Computed properties of PbHgSTe (I-4m2)

This crystal was modelled from PbCdSTe (I-4m2; itself made from PbTe by substitution) by replacing Cd by Hg.

How was it computed?
The geometry is from r2SCAN (our DFT code, 500 eV cutoff) under symmetry constraints. Values from the hybrid HSE06 (our DFT code) and PBEsol (our DFT code) follow a separate relaxation.

Computing times, on virtual CPUs of a shared AMD EPYC server
Method | k-points | One run
r2SCAN (our DFT code) | 9×9×9 | 3.2 min on 1 CPU
r2SCAN (VASP) | 9×9×9 | not given
PBEsol (our DFT code) | 9×9×9 | 1.9 min on 1 CPU
v2-sregTM (VASP) | 9×9×9 | not given
r2SCAN+rVV10 (our DFT code) | 9×9×9 | 2.1 min on 1 CPU
HSE06 (our DFT code) | 9×9×9 | 2 min on 16 CPUs
One run is the wall time to compute the 8-atom cell from scratch, at fixed geometry with those k-points, plus any analysis of its bands, orbitals and charges, which differs between methods.

A machine-learned potential finds that this structure, once disturbed, distorts and gains at least 83 meV per atom. The formation energy's elemental references include the S8 molecule. HSE06 tends to make a metal's bands too wide and its moments too large, so a GGA is often nearer to measurement. The density of states is a broadened average over interpolated bands, and can be 20% or more from the value at the Fermi level itself.

Where are the atoms?
{"space_group": "I-4m2 (No. 119)", "abc_angstrom": [6.104, 6.104, 11.969], "angles": [90, 90, 90], "sites": [["S", "4f", 0.5, 0, 0.0028], ["Hg", "2c", 0, 0.5, 0.25], ["Hg", "2b", 0, 0, 0.5], ["Te", "4e", 0, 0, 0.2649], ["Pb", "2a", 0, 0, 0], ["Pb", "2d", 0.5, 0, 0.25]]}

What is known of its stability?
At 0 K, the machine-learned potential SevenNet-l3i5 finds it unstable, with imaginary vibration at the zone centre (down to 102i cm⁻¹).

What does the calculation predict?
Property | Method and value
Formation energy (eV/atom) | r2SCAN gives −0.243, HSE06 gives −0.189, PBEsol gives −0.175
Volume per atom (Å³) | r2SCAN gives 27.87, HSE06 gives 27.73, PBEsol gives 26.80
Density of states at E_F (states/eV per atom) | r2SCAN gives 0.26, HSE06 gives 0.17, PBEsol gives 0.30

It has no band gap in r2SCAN, and the states at the Fermi level are mainly Te p and S p. It has none in HSE06 either.